Relaxed structures: PtPdGe2

Hydrostatic pressure was applied to PtPdGe2. The atoms and the lattice relaxed at each pressure.

PtPdGe2 (Pmn21), at 2.5 GPa, relaxed in PBE (GPAW):
{"group": "Pmn2_1", "cell": {"a": 3.663, "b": 5.784, "c": 6.197}, "sites": [["Ge", "2a", 0, 0.4388, 0.0846], ["Ge", "2a", 0, 0.9333, 0.416], ["Pd", "2a", 0, 0.754, 0.8086], ["Pt", "2a", 0, 0.252, 0.6908]]}

PtPdGe2 (Pmn21), at 5 GPa, relaxed in PBE (GPAW):
{"group": "Pmn2_1", "cell": {"a": 3.64, "b": 5.756, "c": 6.163}, "sites": [["Ge", "2a", 0, 0.4373, 0.0843], ["Ge", "2a", 0, 0.9324, 0.4162], ["Pd", "2a", 0, 0.755, 0.8094], ["Pt", "2a", 0, 0.2533, 0.6901]]}

PtPdGe2 (Pmn21), at 7.5 GPa, relaxed in PBE (GPAW):
{"group": "Pmn2_1", "cell": {"a": 3.62, "b": 5.73, "c": 6.133}, "sites": [["Ge", "2a", 0, 0.4359, 0.0841], ["Ge", "2a", 0, 0.9317, 0.4164], ["Pd", "2a", 0, 0.7559, 0.81], ["Pt", "2a", 0, 0.2543, 0.6894]]}
